Relaxed structures: Hf2WTiC4

Films of Hf2WTiC4 with (11-20) faces were cut to different thicknesses. Each has the bulk's composition, and bare surfaces. The in-plane lattice was held at the bulk's, and all atoms relaxed.

The (11-20) surface of Hf2WTiC4 (R3m), 4.7 Å film, relaxed in r2SCAN:
24
Lattice="10.5079 -0.0014 0 -0.9599 5.4185 0 0 0 16.1556" pbc="T T F"
Hf 5.318 0.015 6.529
C 9.123 0.787 6.508
Hf 2.284 1.347 6.534
C 6.339 2.161 6.525
C 3.347 3.376 6.463
C 0.312 4.567 6.461
Ti 7.234 4.054 6.683
W 9.984 2.656 6.759
C 3.798 0.676 8.078
Ti 7.625 1.408 8.078
C 0.896 1.957 8.078
Hf 4.807 2.729 8.078
C 8.604 3.381 8.078
Hf 1.913 4.035 8.078
C 5.794 4.814 8.078
W 9.501 5.37 8.078
W 9.984 2.656 9.396
Ti 7.234 4.054 9.472
Hf 5.318 0.015 9.626
C 9.123 0.787 9.648
Hf 2.284 1.347 9.621
C 6.339 2.161 9.63
C 3.347 3.376 9.693
C 0.312 4.567 9.694

The (11-20) surface of Hf2WTiC4 (R3m), 4.7 Å film, relaxed in PBEsol:
24
Lattice="10.4446 -0.0001 0 -0.9534 5.3821 0 0 0 16.1556" pbc="T T F"
Hf 5.284 0.028 6.535
C 9.056 0.767 6.521
Hf 2.283 1.323 6.542
C 6.303 2.14 6.533
C 3.331 3.353 6.47
C 0.311 4.541 6.471
Ti 7.191 4.048 6.689
W 9.919 2.641 6.762
C 3.78 0.672 8.078
Ti 7.579 1.402 8.078
C 0.893 1.938 8.078
Hf 4.783 2.718 8.078
C 8.539 3.362 8.078
Hf 1.9 4 8.078
C 5.762 4.785 8.078
W 9.445 5.338 8.078
W 9.919 2.641 9.393
Ti 7.191 4.048 9.467
Hf 5.284 0.028 9.621
C 9.056 0.767 9.635
Hf 2.283 1.323 9.614
C 6.303 2.14 9.622
C 3.331 3.353 9.686
C 0.311 4.541 9.684

The (11-20) surface of Hf2WTiC4 (R3m), 6.3 Å film, relaxed in r2SCAN:
32
Lattice="10.5079 -0.0014 0 -0.9599 5.4185 0 0 0 17.7335" pbc="T T F"
Hf 5.315 0.017 6.518
Hf 2.345 1.397 6.52
C 3.323 3.379 6.465
C 0.261 4.54 6.5
C 9.142 0.819 6.579
C 6.361 2.105 6.581
Ti 7.219 4.017 6.753
W 9.971 2.681 6.9
C 3.818 0.679 7.932
W 9.514 5.397 7.887
Ti 7.633 1.379 7.973
Hf 4.804 2.733 7.973
Hf 1.905 4.047 7.986
C 5.783 4.785 7.965
C 0.915 1.967 8.059
C 8.585 3.394 8.131
C 9.065 0.685 9.602
Hf 2.385 1.337 9.748
C 0.435 4.676 9.675
Hf 5.284 0.023 9.761
C 6.262 2.076 9.768
W 9.994 2.688 9.847
C 3.338 3.388 9.802
Ti 7.153 4.089 9.761
W 9.491 5.39 10.833
Ti 7.699 1.308 10.981
C 0.741 1.831 11.233
Hf 4.835 2.726 11.215
C 8.662 3.528 11.154
Hf 1.865 4.106 11.213
C 5.881 4.814 11.153
C 3.803 0.67 11.268

The (11-20) surface of Hf2WTiC4 (R3m), 6.3 Å film, relaxed in PBEsol:
32
Lattice="10.4446 -0.0001 0 -0.9534 5.3821 0 0 0 17.7335" pbc="T T F"
Hf 5.287 0.024 6.532
Hf 2.319 1.376 6.534
C 3.306 3.359 6.47
C 0.261 4.511 6.505
C 9.083 0.807 6.585
C 6.328 2.094 6.589
Ti 7.183 4 6.761
W 9.908 2.66 6.899
W 9.457 5.357 7.932
C 3.797 0.676 7.952
Ti 7.587 1.377 8.002
Hf 4.774 2.718 7.986
Hf 1.895 4.017 7.999
C 5.755 4.758 7.987
C 0.908 1.955 8.08
C 8.525 3.369 8.148
C 9.002 0.678 9.586
Hf 5.251 0.027 9.747
Hf 2.372 1.326 9.734
C 6.231 2.067 9.746
Ti 7.11 4.068 9.731
C 0.432 4.646 9.654
W 9.934 2.666 9.802
C 3.32 3.367 9.782
W 9.431 5.351 10.835
Ti 7.66 1.309 10.973
C 8.607 3.499 11.148
C 5.852 4.785 11.145
C 0.737 1.82 11.229
Hf 4.81 2.715 11.201
Hf 1.842 4.067 11.199
C 3.783 0.667 11.264

The (11-20) surface of Hf2WTiC4 (R3m), 7.9 Å film, relaxed in r2SCAN:
40
Lattice="10.5079 -0.0014 0 -0.9599 5.4185 0 0 0 19.3113" pbc="T T F"
C 3.321 3.367 6.416
Hf 5.347 0.013 6.505
Hf 2.299 1.392 6.501
C 6.396 2.121 6.55
C 0.235 4.548 6.481
C 9.188 0.816 6.557
Ti 7.228 4.002 6.736
W 9.966 2.69 6.869
C 3.807 0.677 7.91
Hf 4.806 2.723 8.003
Hf 1.921 4.05 7.987
C 5.8 4.79 8.001
W 9.467 5.409 7.989
Ti 7.603 1.404 8.077
C 0.899 1.985 8.062
C 8.589 3.383 8.14
Hf 5.304 0.01 9.656
C 9.096 0.653 9.656
Hf 2.343 1.311 9.656
C 6.287 2.051 9.656
W 10.008 2.658 9.656
C 3.334 3.389 9.656
Ti 7.202 4.129 9.656
C 0.387 4.69 9.656
Ti 7.603 1.404 11.234
C 0.899 1.985 11.249
C 8.589 3.383 11.171
Hf 4.806 2.723 11.309
Hf 1.921 4.05 11.325
C 5.8 4.79 11.31
W 9.467 5.409 11.322
C 3.807 0.677 11.402
W 9.966 2.69 12.442
Ti 7.228 4.002 12.576
Hf 5.347 0.013 12.807
C 9.188 0.816 12.754
Hf 2.299 1.392 12.811
C 6.396 2.121 12.762
C 0.235 4.548 12.83
C 3.321 3.367 12.895

The (11-20) surface of Hf2WTiC4 (R3m), 7.9 Å film, relaxed in PBEsol:
40
Lattice="10.4446 -0.0001 0 -0.9534 5.3821 0 0 0 19.3113" pbc="T T F"
C 3.304 3.347 6.432
Hf 5.318 0.02 6.522
Hf 2.283 1.365 6.521
C 0.235 4.528 6.498
C 9.107 0.799 6.57
C 6.362 2.11 6.563
Ti 7.198 4 6.752
W 9.897 2.662 6.876
C 3.79 0.673 7.931
Hf 4.782 2.71 8.014
Hf 1.907 4.017 8.001
C 5.773 4.762 8.02
W 9.423 5.366 8.021
Ti 7.564 1.393 8.095
C 0.892 1.968 8.076
C 8.53 3.359 8.157
Hf 5.266 0.017 9.656
C 9.031 0.654 9.656
Hf 2.339 1.304 9.656
C 6.251 2.05 9.656
W 9.942 2.643 9.656
C 3.318 3.367 9.656
Ti 7.153 4.096 9.656
C 0.384 4.658 9.656
Ti 7.564 1.393 11.216
C 0.892 1.968 11.236
C 8.53 3.359 11.154
Hf 4.782 2.71 11.298
Hf 1.907 4.017 11.311
C 5.773 4.762 11.291
W 9.423 5.366 11.29
C 3.79 0.673 11.38
W 9.897 2.662 12.435
Ti 7.198 4 12.559
C 9.107 0.799 12.741
C 6.362 2.11 12.748
Hf 5.318 0.02 12.789
Hf 2.283 1.365 12.791
C 0.235 4.528 12.813
C 3.304 3.347 12.879
